Relaxed structures: WMo

Biaxial strain was applied to WMo in the (001) plane. Positive strain is tensile. Indices refer to the conventional cell of the ordered crystal (Cmmm). On the cubic axes of the simpler crystal in which Mo and W aren't told apart, (001) is of the type {110}. The atoms and the rest of the lattice relaxed, so that the only stress is the imposed one.

WMo (Cmmm), -2% biaxial strain in the (001) plane, relaxed in PBE (Quantum ESPRESSO):
{"group": "Cmmm", "cell": {"a": 3.109, "b": 4.402, "c": 13.702}, "sites": [["Mo", "2a", 0, 0, 0], ["Mo", "4l", 0, 0.5, 0.166], ["W", "2c", 0, 0.5, 0.5], ["W", "4k", 0, 0, 0.3326]]}

WMo (Cmmm), -1% biaxial strain in the (001) plane, relaxed in PBE (Quantum ESPRESSO):
{"group": "Cmmm", "cell": {"a": 3.141, "b": 4.447, "c": 13.577}, "sites": [["Mo", "2a", 0, 0, 0], ["Mo", "4l", 0, 0.5, 0.1658], ["W", "2c", 0, 0.5, 0.5], ["W", "4k", 0, 0, 0.3324]]}

WMo (Cmmm), +1% biaxial strain in the (001) plane, relaxed in PBE (Quantum ESPRESSO):
{"group": "Cmmm", "cell": {"a": 3.204, "b": 4.537, "c": 13.332}, "sites": [["Mo", "2a", 0, 0, 0], ["Mo", "4l", 0, 0.5, 0.1656], ["W", "2c", 0, 0.5, 0.5], ["W", "4k", 0, 0, 0.3323]]}

WMo (Cmmm), +2% biaxial strain in the (001) plane, relaxed in PBE (Quantum ESPRESSO):
{"group": "Cmmm", "cell": {"a": 3.236, "b": 4.582, "c": 13.216}, "sites": [["Mo", "2a", 0, 0, 0], ["Mo", "4l", 0, 0.5, 0.1656], ["W", "2c", 0, 0.5, 0.5], ["W", "4k", 0, 0, 0.3322]]}

WMo (Cmmm), +2% biaxial strain in the (001) plane, other dimensions held, relaxed in PBE (Quantum ESPRESSO):
{"group": "Cmmm", "cell": {"a": 3.236, "b": 4.582, "c": 13.453}, "sites": [["Mo", "2a", 0, 0, 0], ["Mo", "4l", 0, 0.5, 0.1659], ["W", "2c", 0, 0.5, 0.5], ["W", "4k", 0, 0, 0.3325]]}
